Relaxed structures: Cs2LiVO4

Biaxial strain was applied to Cs2LiVO4 in the (001) plane. Positive strain is tensile. The atoms and the rest of the lattice relaxed, so that the only stress is the imposed one.

Cs2LiVO4 (Cmc21), relaxed in PBEsol (VASP):
{"group": "Cmc2_1", "cell": {"a": 5.999, "b": 12.122, "c": 8.135}, "sites": [["Cs", "4a", 0, 0.07, 0.0894], ["Cs", "4a", 0, 0.3935, 0.9568], ["Li", "4a", 0, 0.2036, 0.6766], ["O", "4a", 0, 0.1622, 0.4381], ["O", "4a", 0, 0.3621, 0.5862], ["O", "8b", 0.2355, 0.3391, 0.2892], ["V", "4a", 0, 0.3015, 0.3954]]}

Cs2LiVO4 (Cmc21), relaxed in PBE (GPAW):
{"group": "Cmc2_1", "cell": {"a": 6.115, "b": 12.519, "c": 8.319}, "sites": [["Cs", "4a", 0, 0.0731, 0.0874], ["Cs", "4a", 0, 0.3932, 0.9581], ["Li", "4a", 0, 0.2044, 0.6768], ["O", "4a", 0, 0.1635, 0.4394], ["O", "4a", 0, 0.3603, 0.5826], ["O", "8b", 0.233, 0.3349, 0.2905], ["V", "4a", 0, 0.2994, 0.3958]]}

Cs2LiVO4 (Cmc21), -2% biaxial strain in the (001) plane, relaxed in PBEsol (VASP):
{"group": "Cmc2_1", "cell": {"a": 5.879, "b": 11.88, "c": 8.231}, "sites": [["Cs", "4a", 0, 0.0676, 0.0956], ["Cs", "4a", 0, 0.3916, 0.955], ["Li", "4a", 0, 0.2048, 0.6741], ["O", "4a", 0, 0.1617, 0.438], ["O", "4a", 0, 0.3647, 0.5844], ["O", "8b", 0.2389, 0.3417, 0.2894], ["V", "4a", 0, 0.3035, 0.3951]]}

Cs2LiVO4 (Cmc21), -1% biaxial strain in the (001) plane, relaxed in PBEsol (VASP):
{"group": "Cmc2_1", "cell": {"a": 5.939, "b": 12.001, "c": 8.181}, "sites": [["Cs", "4a", 0, 0.0688, 0.0923], ["Cs", "4a", 0, 0.3925, 0.9559], ["Li", "4a", 0, 0.2041, 0.6754], ["O", "4a", 0, 0.162, 0.438], ["O", "4a", 0, 0.3634, 0.5854], ["O", "8b", 0.2372, 0.3404, 0.2894], ["V", "4a", 0, 0.3025, 0.3953]]}

Cs2LiVO4 (Cmc21), +1% biaxial strain in the (001) plane, relaxed in PBEsol (VASP):
{"group": "Cmc2_1", "cell": {"a": 6.059, "b": 12.244, "c": 8.096}, "sites": [["Cs", "4a", 0, 0.0716, 0.0867], ["Cs", "4a", 0, 0.3938, 0.9579], ["Li", "4a", 0, 0.2031, 0.6777], ["O", "4a", 0, 0.1624, 0.4383], ["O", "4a", 0, 0.3609, 0.5868], ["O", "8b", 0.2339, 0.3374, 0.289], ["V", "4a", 0, 0.3003, 0.3956]]}

Cs2LiVO4 (Cmc21), +2% biaxial strain in the (001) plane, relaxed in PBEsol (VASP):
{"group": "Cmc2_1", "cell": {"a": 6.119, "b": 12.365, "c": 8.053}, "sites": [["Cs", "4a", 0, 0.0731, 0.0842], ["Cs", "4a", 0, 0.3948, 0.9588], ["Li", "4a", 0, 0.2026, 0.6787], ["O", "4a", 0, 0.1627, 0.4382], ["O", "4a", 0, 0.3596, 0.5877], ["O", "8b", 0.2322, 0.3362, 0.2888], ["V", "4a", 0, 0.2994, 0.3957]]}

Cs2LiVO4 (Cmc21), +2% biaxial strain in the (001) plane, relaxed in PBE (GPAW):
{"group": "Cmc2_1", "cell": {"a": 6.237, "b": 12.775, "c": 8.226}, "sites": [["Cs", "4a", 0, 0.0762, 0.083], ["Cs", "4a", 0, 0.3946, 0.9601], ["Li", "4a", 0, 0.2036, 0.6785], ["O", "4a", 0, 0.1648, 0.4388], ["O", "4a", 0, 0.3578, 0.5847], ["O", "8b", 0.2298, 0.3331, 0.29], ["V", "4a", 0, 0.2981, 0.396]]}

Cs2LiVO4 (Cmc21), +2% biaxial strain in the (001) plane, other dimensions held, relaxed in PBEsol (VASP):
{"group": "Cmc2_1", "cell": {"a": 6.119, "b": 12.365, "c": 8.135}, "sites": [["Cs", "4a", 0, 0.0745, 0.0836], ["Cs", "4a", 0, 0.3938, 0.9591], ["Li", "4a", 0, 0.2033, 0.6783], ["O", "4a", 0, 0.1618, 0.4401], ["O", "4a", 0, 0.3597, 0.5853], ["O", "8b", 0.2323, 0.334, 0.2894], ["V", "4a", 0, 0.2983, 0.3959]]}
